Orthorhombic MgCdZn4S6 from first principles

This crystal was derived from MgCdZn4Te6 (Pmm2; itself made from ZnTe by substitution) by replacing Te by S.

Structure relaxed by r2SCAN in our DFT code. Also run on that structure: the hybrid HSE06 (VASP).

Computing times, on virtual CPUs of a shared AMD EPYC server
Method | k-points | One run
r2SCAN (our DFT code) | 7×7×2 | 1.8 min on 1 CPU
HSE06 (VASP) | 4×4×1 | not given
DD-RSH-CAM (our DFT code) | 4×4×1 | 93 s on 1 CPU
One run is the wall time to compute the 12-atom cell from scratch, at fixed geometry with those k-points, plus any analysis of its bands, orbitals and charges, which differs between methods. One run of DD-RSH-CAM (our DFT code) leaves out the run for its permittivity.

The formation energy's elemental references include the S8 molecule. For the thermal conductivity, force constants were fitted to randomly displaced supercells, with k-meshes of their own, for the phonons' Boltzmann equation with three-phonon, four-phonon and isotope scattering. The crystal is perfect, ordered and at its 0 K volume, and conduction and scattering by electrons are left out. With r2SCAN or PBEsol, half of about 90 measured crystals came within a fifth and nine in ten within a factor of 2, not counting the softest and most anharmonic, for which no value is given. A random alloy can conduct several times less than an ordered one, and tens of times less if its masses differ widely. A learned potential lacks long-range dipole forces, and is typically 10 to 25% from DFT.

Band gap (eV): r2SCAN gives 2.47, HSE06 gives 3.11
Formation energy (eV/atom): r2SCAN gives −1.067
Volume per atom (Å³): r2SCAN gives 20.97
Mean lattice thermal conductivity at 300 K (W/(m K)): r2SCAN gives 11.05

In r2SCAN the gap is direct; the valence edge is mainly S p; the conduction edge is mainly Zn s, S s and Cd s.

At 0 K, r2SCAN finds no imaginary vibration at the zone centre.

The crystal is orthorhombic, Pmm2 (No. 25), with a = 3.885 Å, b = 3.885 Å, c = 16.666 Å. Its sites are Mg 1d (1/2, 1/2, 0.0057); Zn 1a (0, 0, 0.1728), 1d (1/2, 1/2, 0.3307), 1a (0, 0, 0.4886), 1a (0, 0, 0.8386); Cd 1d (1/2, 1/2, 0.6635); S 1b (0, 1/2, 0.2518), 1c (1/2, 0, 0.4096), 1b (0, 1/2, 0.5671), 1c (1/2, 0, 0.7600), 1b (0, 1/2, 0.9179), 1c (1/2, 0, 0.0936).